LiFeGeO4 (P6222)

The starting structure is that of LiAlSiO4 (P6222), with Al replaced by Fe, and Si replaced by Ge.

VASP relaxed the atoms and the lattice in PBE+U, with PBE PAW potentials (Li_sv, O, Fe_pv, Ge_d), a 520 eV cutoff, Gaussian smearing of 0.05 eV, U = 5.3 eV on Fe d and 5×5×2 k-points along the computed cell's own vectors. r2SCAN was run once at that geometry, with no U, from the same starting spins. The spins are collinear and spin–orbit coupling is left out, so no moment has an orbital part. An atom's moment is the part within a sphere round it, so the atoms' moments needn't add up to the cell's. In a test, such moments on V to Ni lay typically 0.2 to 0.4 μB from measured ordered moments. In a test, a search of spin orders like the one below ended with antiparallel spins for three in four known antiferromagnets, and with parallel ones for seven in eight ferromagnets.

Computing times, on virtual CPUs of a shared server
Method | k-points | Work | Runs | Total CPU time
PBE+U (VASP) | 5×5×2 | 1 cell of 21 atoms, relaxed | 5 | 1.7 h
r2SCAN (VASP) | 5×5×2 | 1 cell of 21 atoms, fixed geometry | 1 | 57 min
A total includes any relaxation, mostly from another method's geometry, and further runs for band edges, spin states, other properties or references, whose cells and meshes can differ.

The PBE+U formation energy is against the pure elements, each relaxed by the same method but with no U on Fe. It includes the fitted corrections of Wang et al. (2021) that the Materials Project uses: −0.687 eV for each O and −2.256 eV for each Fe. In a test on known compounds, such values lay typically 0.05 eV per atom from measured enthalpies, and over 0.18 in one case of ten. It doesn't show whether the crystal is stable against other compounds.

The crystal is hexagonal (P6222). Its 21-atom cell in JSON:
{"lattice_angstrom": [[5.565, 0.0, 0.0], [-2.7825, 4.8194, 0.0], [0.0, 0.0, 12.3619]], "species": ["Li", "Li", "Li", "O", "O", "O", "O", "O", "O", "O", "O", "O", "O", "O", "O", "Fe", "Fe", "Fe", "Ge", "Ge", "Ge"], "fractional": [[0.0, 0.0, 0.5], [0.0, 0.0, 0.1667], [0.0, 0.0, 0.8333], [0.8117, 0.6186, 0.2433], [0.3814, 0.1931, 0.9099], [0.8069, 0.1883, 0.5766], [0.1883, 0.3814, 0.2433], [0.6186, 0.8069, 0.9099], [0.1931, 0.8117, 0.5766], [0.1931, 0.3814, 0.7567], [0.1883, 0.8069, 0.0901], [0.6186, 0.8117, 0.4234], [0.8069, 0.6186, 0.7567], [0.8117, 0.1931, 0.0901], [0.3814, 0.1883, 0.4234], [0.5, 0.0, 0.0], [0.0, 0.5, 0.6667], [0.5, 0.5, 0.3333], [0.5, 0.0, 0.5], [0.0, 0.5, 0.1667], [0.5, 0.5, 0.8333]]}

Spin moments in μB, in the same order of atoms:
PBE+U: 0.00 0.00 0.00 −0.11 0.12 0.11 −0.11 0.12 0.11 0.12 0.11 −0.11 0.12 0.11 −0.11 4.26 4.26 −4.26 0.00 0.00 0.06
r2SCAN: 0.00 0.00 0.00 −0.14 0.16 0.14 −0.14 0.16 0.14 0.16 0.14 −0.14 0.16 0.14 −0.14 4.07 4.07 −4.06 0.00 0.00 0.06

Property | Method and value
Net spin moment of the 21-atom cell | PBE+U gives 5.00 μB, r2SCAN gives 5.00 μB
Formation energy | PBE+U gives −2.012 eV/atom
Volume | PBE+U gives 15.79 Å³ per atom

In PBE+U the state given has antiparallel spins that don't cancel, and a gap at the computed k-points. Its spins started with sizes of 5 μB on Fe. The crystal was first relaxed from a start with parallel spins, and one other pattern of signs was then tried at that geometry. That lay 15 meV per atom of Fe below the first state, so it was relaxed in its turn and is the one given. The first had parallel spins, with a net moment of 15.00 μB for this cell. An order that wasn't tried may lie lower. The relaxation kept the symmetry of the atoms and their starting spins. Any distortions of under 0.02 Å were then averaged out.